BaCaRh2O8 (C2)

This crystal was built from BaIrO4 (C2/c) by replacing 50% of the Ba by Ca in an ordered pattern, then replacing Ir by Rh.

Method
We optimised the atoms and lattice with plane-wave r2SCAN in VASP, keeping the symmetry. We then ran the hybrid HSE06 (VASP) on the result. For comparison we relaxed it with PBEsol (VASP).

Computing times, on virtual CPUs of a shared Intel Xeon server
Method | k-points | One run
r2SCAN (VASP) | 6×6×6 | not given
r2SCAN (GPAW) | 6×6×6 | 20 min on 8 CPUs
PBEsol (VASP) | 6×6×6 | not given
HSE06 (VASP) | 4×4×3 | not given
PBEsol+DMFT (w2dynamics) | 6×6×6 | not given
One run is the wall time to compute the 12-atom cell from scratch, at fixed geometry with those k-points, plus any analysis of its bands, orbitals and charges, which differs between methods. DMFT's k-points and times are for primitive cells, which can have fewer atoms, and one run covers its bands and all the iterations of its loop.

The density of states is a broadened average over interpolated bands, and can be 20% or more from the value at the Fermi level itself. Bulk BaCaRh2O8 was computed with parallel spins. At its relaxed geometry under PBEsol, one antiparallel start ends within 15 meV per magnetic atom, so the true order is left open.

Structure
The crystal is monoclinic (C2). Its primitive cell in extended XYZ format, in Å:
12
Lattice="3.6025 -4.7392 -0.1475 3.6025 4.7392 -0.1475 -2.6349 0 5.4934" pbc="T T T"
O 1.259 -1.363 5.31
O 3.649 1.218 0.014
O 1.994 -1.363 2.635
O 2.239 1.218 2.437
O 1.432 -0.206 0.211
O 3.275 0.362 4.582
O 4.455 -0.206 2.24
O -0.022 0.362 3.363
Ca 1.626 -3.368 3.972
Ba 2.944 3.456 1.226
Rh 1.626 -0.024 3.972
Rh 2.944 -0.086 1.226

Properties
Property | r2SCAN | HSE06 | PBEsol
Band gap (eV) | 0.17 | 1.24 | 0.00
Formation energy (eV/atom) | −1.417 | n/a | −1.361
Spin moment per atom (μB) | 0.17 | 0.17 | 0.17
Volume per atom (Å³) | 15.32 | n/a | 14.97
Density of states within 0.4 eV of E_F (states/eV per atom) | n/a | n/a | 0.62

The r2SCAN gap is so narrow that the bands may be crossed or inverted. Dynamical mean-field theory (PBEsol+DMFT in w2dynamics; U = 4.5 eV and J = 0.67 eV on Rh d; a static U of 8 eV on O p) describes the paramagnet at 600 K. Such results depend on U and J, and some true Mott insulators stay metals. The paramagnet is a bad metal, in which d electrons of Rh scatter too strongly to form quasiparticles, so it has no mass enhancement. It has no large unscreened d moment.

Stability
At 0 K, the machine-learned potential CHGNet 0.3.0 finds it unstable, with imaginary vibration at the zone centre (down to 36i cm⁻¹).